Relaxed structures: MoMnAs

The As and Mo atoms of MoMnAs were arranged in different patterns on the sites that they share. All patterns used one cell of 12 atoms with 8 of these sites, and the atoms and the lattice relaxed.

MoMnAs (F-43m), relaxed in PBEsol:
{"group": "F-43m", "cell": {"a": 5.58}, "sites": [["As", "4b", 0, 0, 0.5], ["Mn", "4d", 0.25, 0.25, 0.75], ["Mo", "4a", 0, 0, 0]]}

MoMnAs (F-43m), relaxed in r2SCAN+rVV10:
{"group": "F-43m", "cell": {"a": 5.595}, "sites": [["As", "4b", 0, 0, 0.5], ["Mn", "4d", 0.25, 0.25, 0.75], ["Mo", "4a", 0, 0, 0]]}

MoMnAs (P42/mmc), relaxed in r2SCAN:
{"group": "P4_2/mmc", "cell": {"a": 3.903, "c": 5.91}, "sites": [["As", "2e", 0, 0, 0.25], ["Mn", "2d", 0, 0.5, 0.5], ["Mo", "2f", 0.5, 0.5, 0.25]]}

MoMnAs (P42/mmc), relaxed in PBEsol:
{"group": "P4_2/mmc", "cell": {"a": 3.89, "c": 5.849}, "sites": [["As", "2e", 0, 0, 0.25], ["Mn", "2d", 0, 0.5, 0.5], ["Mo", "2f", 0.5, 0.5, 0.25]]}

MoMnAs (P42/mmc), relaxed in r2SCAN+rVV10:
{"group": "P4_2/mmc", "cell": {"a": 3.894, "c": 5.895}, "sites": [["As", "2e", 0, 0, 0.25], ["Mn", "2d", 0, 0.5, 0.5], ["Mo", "2f", 0.5, 0.5, 0.25]]}

MoMnAs (P-43m), relaxed in PBEsol:
{"group": "P-43m", "cell": {"a": 5.657}, "sites": [["As", "1b", 0.5, 0.5, 0.5], ["As", "3c", 0, 0.5, 0.5], ["Mn", "4e", 0.2421, 0.2421, 0.2421], ["Mo", "1a", 0, 0, 0], ["Mo", "3d", 0, 0, 0.5]]}

MoMnAs (P-43m), relaxed in r2SCAN+rVV10:
{"group": "P-43m", "cell": {"a": 5.673}, "sites": [["As", "1b", 0.5, 0.5, 0.5], ["As", "3c", 0, 0.5, 0.5], ["Mn", "4e", 0.2421, 0.2421, 0.2421], ["Mo", "1a", 0, 0, 0], ["Mo", "3d", 0, 0, 0.5]]}

MoMnAs (P4/nmm), relaxed in r2SCAN:
{"group": "P4/nmm", "origin": 2, "cell": {"a": 4.183, "c": 5.34}, "sites": [["As", "2b", 0.25, 0.75, 0.5], ["Mn", "2c", 0.25, 0.25, 0.7646], ["Mo", "2a", 0.25, 0.75, 0]]}

MoMnAs (P4/nmm), relaxed in PBEsol:
{"group": "P4/nmm", "origin": 2, "cell": {"a": 4.157, "c": 5.312}, "sites": [["As", "2b", 0.25, 0.75, 0.5], ["Mn", "2c", 0.25, 0.25, 0.7644], ["Mo", "2a", 0.25, 0.75, 0]]}

MoMnAs (P4/nmm), relaxed in r2SCAN+rVV10:
{"group": "P4/nmm", "origin": 2, "cell": {"a": 4.171, "c": 5.328}, "sites": [["As", "2b", 0.25, 0.75, 0.5], ["Mn", "2c", 0.25, 0.25, 0.7641], ["Mo", "2a", 0.25, 0.75, 0]]}
